Crystal record: GeScBiTe4 (Cccm)

GeScBiTe4 was built from GeSb2Se4 (I-4m2; itself made from GeSb2Te4 by substitution) by replacing Se by Te, then replacing Sb by Sc, then replacing 50% of the Sc by Bi in an ordered pattern, then rearranging the Ge and Bi atoms into a pattern of space group Cccm.

How was it computed?
Our DFT code relaxed the cell in r2SCAN, with our DFT code's soft PAW datasets, plane waves to 500 eV, Gaussian smearing of 0.02 eV. A copy was also relaxed with PBEsol (our DFT code) and the machine-learned potential PET-OMat-S.

Computing times, on virtual CPUs of a shared Intel Xeon (Granite Rapids) server
Method | k-points | One run
r2SCAN (our DFT code) | 4×4×3 | 2.1 min on 2 CPUs
r2SCAN (VASP) | 4×4×3 | not given
PBEsol (our DFT code) | 4×4×3 | 2 min on 2 CPUs
r2SCAN (our DFT code, second run) | 4×4×3 | 62 s on 1 CPU
HSE06 (VASP) | 2×2×2 | not given
PET-OMat-S | n/a | under 1 s on 1 CPU
One run is the wall time to compute the 14-atom cell from scratch, at fixed geometry with those k-points, plus any analysis of its bands, orbitals and charges, which differs between methods.

A machine-learned potential finds that this structure, once disturbed, distorts and gains at least 17 meV per atom.

Where are the atoms?
The crystal is orthorhombic (Cccm). Its primitive cell in fractional coordinates:
a, b, c = 7.402, 7.402, 8.556 Å; α, β, γ = 90°, 90°, 70.53°
Ge 0 0 0
Ge 0 0 0.5
Bi 0.5 0.5 0.5
Bi 0.5 0.5 0
Te 0.2278 0.7557 0.25
Te 0.7557 0.2278 0.75
Te 0.2435 0.2435 0
Te 0.7565 0.7565 0.5
Te 0.7722 0.2443 0.25
Te 0.2443 0.7722 0.75
Te 0.7565 0.7565 0
Te 0.2435 0.2435 0.5
Sc 0 0.5 0.25
Sc 0.5 0 0.75

Sc has 6 Te at 2.92 to 3.02 Å; Ge has 6 Te at 2.94 Å; Bi has 6 Te at 3.10 to 3.11 Å.

What is known of its stability?
At 0 K, PBEsol finds it unstable, with imaginary vibration at the zone centre (down to 81i cm⁻¹).

What does the calculation predict?
Property | r2SCAN | PBEsol | PET-OMat-S
Formation energy (eV/atom) | −0.491 | −0.422 | −0.431
Volume per atom (Å³) | 31.57 | 30.38 | 31.95

It has no band gap in r2SCAN.